Relaxed structures from a DFT study of S on C's site in C (Fd-3m)

They can include metastable forms, forms that only their symmetry keeps from distorting, and reference structures, such as a clean host or a free molecule. Many lattices were held, and may come from another functional.

A supercell with the defect (63 C and 1 S atoms, charge +2), relaxed in r2SCAN:
64
Lattice="0 0 7.1222 0 -7.1222 0 7.1222 0 0" pbc="T T T"
S 0.445 -6.677 0.445
C 4.006 -6.677 0.445
C 5.759 -4.869 0.439
C 0.445 -3.116 0.445
C 4.006 -3.116 0.445
C 2.254 -1.363 0.439
C 2.254 -4.869 0.451
C 5.759 -1.363 0.451
C 3.126 -5.785 1.337
C 1.337 -3.997 1.337
C 4.885 -3.995 1.339
C 3.128 -2.238 1.339
C 6.675 -2.235 1.337
C 4.887 -0.447 1.337
C 6.592 -5.701 1.421
C 1.421 -0.531 1.421
C 4.005 -4.893 2.23
C 2.23 -3.118 2.23
C 5.783 -3.114 2.23
C 4.008 -1.34 2.23
C 2.254 -6.671 2.254
C 5.759 -6.683 2.254
C 0.451 -4.869 2.254
C 0.439 -1.363 2.254
C 1.337 -5.785 3.126
C 4.885 -5.783 3.128
C 3.117 -4.005 3.117
C 6.673 -3.995 3.128
C 1.339 -2.238 3.128
C 4.895 -2.227 3.117
C 3.128 -0.449 3.128
C 6.675 -0.447 3.126
C 0.445 -6.677 4.006
C 4.006 -6.677 4.006
C 2.23 -4.893 4.005
C 5.783 -4.893 4.008
C 0.445 -3.116 4.006
C 4.006 -3.116 4.006
C 2.23 -1.34 4.008
C 5.783 -1.34 4.005
C 3.128 -5.783 4.885
C 6.675 -5.785 4.887
C 1.339 -3.995 4.885
C 4.895 -4.005 4.895
C 3.117 -2.227 4.895
C 6.673 -2.238 4.885
C 1.337 -0.447 4.887
C 4.885 -0.449 4.885
C 2.254 -6.683 5.759
C 5.759 -6.671 5.759
C 0.439 -4.869 5.759
C 4.008 -4.893 5.783
C 2.23 -3.114 5.783
C 5.783 -3.118 5.783
C 0.451 -1.363 5.759
C 4.005 -1.34 5.783
C 1.421 -5.701 6.592
C 6.592 -0.531 6.592
C 4.887 -5.785 6.675
C 3.128 -3.995 6.673
C 6.675 -3.997 6.675
C 1.337 -2.235 6.675
C 4.885 -2.238 6.673
C 3.126 -0.447 6.675

A supercell with the defect (215 C and 1 S atoms, charge +2), relaxed in r2SCAN:
216
Lattice="0 0 10.6834 0 -10.6834 0 10.6834 0 0" pbc="T T T"
S 0.445 -10.238 0.446
C 4.016 -10.238 0.445
C 7.558 -10.238 0.445
C 5.787 -8.455 0.445
C 9.316 -8.426 0.439
C 0.445 -6.668 0.445
C 4.015 -6.669 0.446
C 7.559 -6.669 0.444
C 2.228 -4.897 0.445
C 5.787 -4.897 0.445
C 9.346 -4.897 0.445
C 0.445 -3.126 0.445
C 4.015 -3.124 0.444
C 7.559 -3.124 0.446
C 2.258 -1.367 0.438
C 5.787 -1.338 0.445
C 2.257 -8.426 0.451
C 9.316 -1.367 0.451
C 3.131 -9.346 1.337
C 6.672 -9.346 1.338
C 1.337 -7.552 1.338
C 4.899 -7.564 1.336
C 8.439 -7.549 1.342
C 3.119 -5.784 1.336
C 6.673 -5.783 1.337
C 10.236 -5.782 1.338
C 1.337 -4.011 1.338
C 4.9 -4.01 1.337
C 8.454 -4.009 1.336
C 3.134 -2.244 1.341
C 6.674 -2.229 1.336
C 10.236 -2.241 1.337
C 4.901 -0.447 1.338
C 8.442 -0.447 1.338
C 10.15 -9.259 1.424
C 1.423 -0.533 1.423
C 5.787 -10.238 2.228
C 4.013 -8.453 2.23
C 7.558 -8.454 2.23
C 2.23 -6.671 2.23
C 5.786 -6.675 2.228
C 9.344 -6.668 2.23
C 0.445 -4.897 2.228
C 4.009 -4.897 2.228
C 7.565 -4.896 2.228
C 2.23 -3.125 2.23
C 5.787 -3.119 2.228
C 9.344 -3.123 2.23
C 4.015 -1.34 2.23
C 7.561 -1.34 2.23
C 2.257 -10.232 2.257
C 9.316 -10.244 2.258
C 0.451 -8.426 2.258
C 0.439 -1.367 2.257
C 1.337 -9.346 3.131
C 4.899 -9.347 3.119
C 8.439 -9.342 3.134
C 3.118 -7.565 3.118
C 6.673 -7.564 3.12
C 10.232 -7.549 3.134
C 1.336 -5.784 3.119
C 4.897 -5.786 3.118
C 8.454 -5.783 3.12
C 3.119 -4.01 3.12
C 6.676 -4.007 3.118
C 10.237 -4.009 3.119
C 1.341 -2.244 3.134
C 4.9 -2.229 3.12
C 8.455 -2.228 3.118
C 3.134 -0.451 3.134
C 6.674 -0.446 3.119
C 10.236 -0.447 3.131
C 0.445 -10.238 4.016
C 4.015 -10.238 4.014
C 7.559 -10.239 4.015
C 2.23 -8.453 4.013
C 5.786 -8.456 4.009
C 9.344 -8.454 4.016
C 0.446 -6.669 4.015
C 4.008 -6.675 4.008
C 7.565 -6.675 4.008
C 2.228 -4.897 4.009
C 5.787 -4.897 4.007
C 9.346 -4.896 4.009
C 0.445 -3.124 4.014
C 4.008 -3.118 4.008
C 7.566 -3.118 4.008
C 2.23 -1.34 4.015
C 5.787 -1.337 4.009
C 9.344 -1.34 4.013
C 3.119 -9.347 4.9
C 6.673 -9.346 4.9
C 10.236 -9.346 4.901
C 1.336 -7.564 4.9
C 4.897 -7.566 4.897
C 8.454 -7.564 4.901
C 3.117 -5.786 4.897
C 6.676 -5.786 4.898
C 10.237 -5.783 4.9
C 1.336 -4.01 4.9
C 4.897 -4.007 4.898
C 8.456 -4.007 4.897
C 3.119 -2.229 4.9
C 6.676 -2.227 4.897
C 10.237 -2.229 4.9
C 1.337 -0.447 4.901
C 4.9 -0.446 4.9
C 8.454 -0.446 4.9
C 2.228 -10.238 5.787
C 5.787 -10.239 5.787
C 9.346 -10.238 5.787
C 0.445 -8.455 5.787
C 4.009 -8.456 5.786
C 7.565 -8.456 5.787
C 2.228 -6.675 5.786
C 5.787 -6.676 5.787
C 9.346 -6.675 5.787
C 0.446 -4.897 5.787
C 4.008 -4.897 5.787
C 7.566 -4.897 5.787
C 2.228 -3.119 5.787
C 5.787 -3.117 5.787
C 9.346 -3.119 5.786
C 0.445 -1.338 5.787
C 4.009 -1.338 5.787
C 7.565 -1.337 5.786
C 1.337 -9.346 6.673
C 4.9 -9.347 6.674
C 8.454 -9.347 6.674
C 3.119 -7.564 6.673
C 6.676 -7.566 6.677
C 10.237 -7.564 6.674
C 1.336 -5.783 6.674
C 4.897 -5.786 6.676
C 8.456 -5.786 6.677
C 3.118 -4.007 6.676
C 6.676 -4.007 6.676
C 10.237 -4.01 6.674
C 1.336 -2.229 6.674
C 4.897 -2.227 6.676
C 8.454 -2.229 6.673
C 3.119 -0.446 6.674
C 6.674 -0.446 6.674
C 10.236 -0.447 6.673
C 0.445 -10.238 7.558
C 4.015 -10.239 7.559
C 7.559 -10.238 7.559
C 2.23 -8.454 7.558
C 5.787 -8.456 7.565
C 9.344 -8.453 7.561
C 0.445 -6.669 7.559
C 4.008 -6.675 7.565
C 7.566 -6.675 7.566
C 2.228 -4.896 7.565
C 5.787 -4.897 7.566
C 9.346 -4.897 7.565
C 0.446 -3.124 7.559
C 4.008 -3.118 7.565
C 7.566 -3.118 7.565
C 2.231 -1.34 7.56
C 5.787 -1.338 7.565
C 9.344 -1.34 7.558
C 3.134 -9.342 8.44
C 10.236 -9.346 8.442
C 1.341 -7.549 8.44
C 10.232 -2.244 8.44
C 8.44 -0.451 8.44
C 1.338 -0.447 8.442
C 6.674 -9.347 8.454
C 4.9 -7.564 8.454
C 8.455 -7.565 8.455
C 3.119 -5.783 8.454
C 6.676 -5.786 8.456
C 10.237 -5.784 8.454
C 1.336 -4.009 8.454
C 4.897 -4.007 8.456
C 8.454 -4.01 8.454
C 3.118 -2.228 8.455
C 6.673 -2.229 8.454
C 4.9 -0.446 8.454
C 2.258 -10.245 9.316
C 5.787 -10.238 9.345
C 9.316 -10.232 9.316
C 4.015 -8.454 9.344
C 7.561 -8.453 9.343
C 0.439 -8.426 9.316
C 2.23 -6.668 9.344
C 5.787 -6.675 9.346
C 9.344 -6.671 9.343
C 0.445 -4.897 9.345
C 4.009 -4.896 9.346
C 7.565 -4.897 9.346
C 2.231 -3.123 9.343
C 5.787 -3.119 9.346
C 9.344 -3.125 9.344
C 0.452 -1.367 9.316
C 4.013 -1.34 9.343
C 7.558 -1.34 9.344
C 1.423 -9.261 10.15
C 4.901 -9.346 10.236
C 8.442 -9.346 10.236
C 6.674 -7.564 10.238
C 10.236 -7.552 10.236
C 3.134 -7.549 10.233
C 1.337 -5.782 10.236
C 4.9 -5.783 10.237
C 8.454 -5.784 10.238
C 3.119 -4.009 10.237
C 6.674 -4.01 10.237
C 10.236 -4.011 10.236
C 1.338 -2.241 10.236
C 4.9 -2.229 10.237
C 8.44 -2.244 10.233
C 10.151 -0.533 10.15
C 3.132 -0.447 10.236
C 6.673 -0.447 10.236

A supercell with the defect (63 C and 1 S atoms, charge +2), relaxed in HSE06 with r2SCAN's correction to the forces for the k-mesh:
64
Lattice="0 0 7.0868 0 -7.0868 0 7.0868 0 0" pbc="T T T"
S 0.444 -6.645 0.442
C 3.987 -6.645 0.442
C 2.243 -4.845 0.448
C 5.731 -4.846 0.436
C 0.444 -3.101 0.442
C 3.987 -3.101 0.442
C 2.243 -1.357 0.436
C 5.731 -1.357 0.448
C 3.109 -5.755 1.331
C 1.33 -3.976 1.331
C 4.86 -3.974 1.333
C 3.111 -2.225 1.333
C 6.641 -2.223 1.331
C 4.862 -0.444 1.331
C 6.558 -5.672 1.415
C 1.413 -0.527 1.415
C 5.731 -6.651 2.241
C 2.243 -6.639 2.241
C 3.986 -4.869 2.218
C 0.45 -4.846 2.241
C 2.219 -3.103 2.218
C 5.755 -3.1 2.218
C 0.438 -1.357 2.241
C 3.989 -1.334 2.218
C 1.33 -5.755 3.111
C 4.86 -5.753 3.113
C 3.101 -3.984 3.102
C 6.639 -3.974 3.113
C 1.332 -2.225 3.113
C 4.87 -2.215 3.102
C 3.111 -0.446 3.113
C 6.641 -0.444 3.111
C 0.444 -6.645 3.985
C 3.987 -6.645 3.985
C 2.219 -4.869 3.984
C 5.755 -4.869 3.987
C 0.444 -3.101 3.985
C 3.987 -3.101 3.985
C 2.219 -1.333 3.987
C 5.755 -1.334 3.984
C 3.111 -5.753 4.861
C 6.641 -5.755 4.864
C 1.332 -3.974 4.861
C 4.87 -3.984 4.872
C 3.101 -2.215 4.872
C 6.639 -2.225 4.861
C 1.33 -0.444 4.864
C 4.86 -0.446 4.861
C 2.243 -6.651 5.73
C 5.731 -6.639 5.73
C 0.438 -4.845 5.73
C 0.45 -1.357 5.73
C 3.989 -4.869 5.753
C 2.219 -3.1 5.753
C 5.755 -3.103 5.753
C 3.985 -1.333 5.753
C 4.862 -5.755 6.643
C 1.413 -5.671 6.559
C 3.111 -3.974 6.641
C 6.641 -3.976 6.643
C 1.33 -2.223 6.643
C 4.86 -2.225 6.641
C 6.557 -0.527 6.559
C 3.109 -0.444 6.643

A supercell with the defect (63 C and 1 S atoms, charge +2), relaxed in PBEsol with r2SCAN's correction to the forces for the k-mesh:
64
Lattice="0 0 7.1099 0 -7.1099 0 7.1099 0 0" pbc="T T T"
S 0.445 -6.666 0.444
C 4 -6.666 0.444
C 2.251 -4.861 0.45
C 5.75 -4.861 0.437
C 0.445 -3.111 0.444
C 4 -3.111 0.443
C 2.251 -1.362 0.437
C 5.75 -1.362 0.45
C 3.119 -5.774 1.336
C 1.334 -3.989 1.336
C 4.875 -3.986 1.338
C 3.122 -2.233 1.338
C 6.663 -2.23 1.336
C 4.878 -0.445 1.336
C 6.576 -5.687 1.423
C 1.421 -0.532 1.422
C 2.251 -6.66 2.249
C 5.75 -6.673 2.249
C 0.451 -4.861 2.249
C 3.998 -4.885 2.225
C 2.227 -3.113 2.225
C 5.774 -3.11 2.225
C 0.439 -1.362 2.249
C 4.002 -1.338 2.225
C 1.334 -5.774 3.121
C 4.875 -5.772 3.124
C 3.111 -3.997 3.113
C 6.66 -3.986 3.124
C 1.336 -2.233 3.123
C 4.886 -2.222 3.113
C 3.122 -0.448 3.123
C 6.663 -0.445 3.121
C 0.445 -6.666 3.998
C 4 -6.666 3.998
C 2.227 -4.885 3.997
C 5.774 -4.885 4
C 0.445 -3.111 3.998
C 4 -3.111 3.998
C 2.227 -1.338 4
C 5.774 -1.338 3.997
C 3.122 -5.772 4.877
C 6.663 -5.774 4.88
C 1.336 -3.986 4.877
C 4.886 -3.997 4.888
C 3.111 -2.222 4.888
C 6.661 -2.233 4.877
C 1.334 -0.445 4.88
C 4.875 -0.448 4.877
C 2.251 -6.673 5.748
C 5.75 -6.66 5.748
C 0.439 -4.861 5.748
C 0.452 -1.362 5.748
C 4.002 -4.885 5.772
C 2.227 -3.11 5.772
C 5.774 -3.113 5.772
C 3.999 -1.338 5.772
C 1.421 -5.688 6.578
C 6.576 -0.532 6.578
C 4.878 -5.774 6.665
C 3.122 -3.986 6.662
C 6.663 -3.989 6.665
C 1.334 -2.23 6.665
C 4.875 -2.233 6.662
C 3.119 -0.445 6.665
